Relaxed structures: Al2SeS

In Al2SeS, one S atom in 8 was replaced by N or P. All runs used one cell of 32 atoms, in which the atoms and the lattice relaxed.

N substituting for S in Al2SeS (P-6m2), 1 in 8, spin-polarized, relaxed in PBE+D3(BJ) (VASP):
{"group": "P3m1", "cell": {"a": 7.237, "c": 15.558}, "sites": [["Al", "1a", 0, 0, 0.0811], ["Al", "1a", 0, 0, 0.9163], ["Al", "1b", "1/3", "2/3", 0.4219], ["Al", "1b", "1/3", "2/3", 0.5863], ["Al", "3d", 0.0013, 0.5006, 0.0804], ["Al", "3d", 0.0016, 0.5008, 0.9157], ["Al", "3d", 0.2905, 0.1452, 0.5896], ["Al", "3d", 0.3292, 0.1646, 0.4234], ["N", "1a", 0, 0, 0.6196], ["S", "1a", 0, 0, 0.3528], ["S", "3d", 0.501, 0.0019, 0.357], ["S", "3d", 0.5014, 0.0028, 0.6458], ["Se", "1c", "2/3", "1/3", 0.1579], ["Se", "1c", "2/3", "1/3", 0.8389], ["Se", "3d", 0.166, 0.332, 0.8371], ["Se", "3d", 0.1668, 0.3335, 0.1593]]}

P substituting for S in Al2SeS (P-6m2), 1 in 8, spin-polarized, relaxed in PBE+D3(BJ) (VASP):
{"group": "P3m1", "cell": {"a": 7.328, "c": 15.65}, "sites": [["Al", "1a", 0, 0, 0.0801], ["Al", "1a", 0, 0, 0.9163], ["Al", "1b", "1/3", "2/3", 0.4198], ["Al", "1b", "1/3", "2/3", 0.5837], ["Al", "3d", 0.0011, 0.5006, 0.0798], ["Al", "3d", 0.0014, 0.5007, 0.9159], ["Al", "3d", 0.3313, 0.1657, 0.5859], ["Al", "3d", 0.3356, 0.1678, 0.4207], ["P", "1a", 0, 0, 0.6488], ["S", "1a", 0, 0, 0.3573], ["S", "3d", 0.0001, 0.5, 0.3548], ["S", "3d", 0.0002, 0.5001, 0.6463], ["Se", "1c", "2/3", "1/3", 0.1557], ["Se", "1c", "2/3", "1/3", 0.8406], ["Se", "3d", 0.1661, 0.3322, 0.8391], ["Se", "3d", 0.1666, 0.3333, 0.1568]]}
